Relaxed structures: HfS2

In HfS2, every Hf atom was replaced by V, Zr or Sn. Each began in the structure of HfS2, and the atoms and the lattice relaxed within its symmetry.

VS2 (P-3m1), held on the lattice of HfS2, spin-polarized, relaxed in PBE+D3(BJ) (VASP):
{"group": "P-3m1", "cell": {"a": 3.599, "c": 5.757}, "sites": [["S", "2d", "1/3", "2/3", 0.2238], ["V", "1a", 0, 0, 0]]}
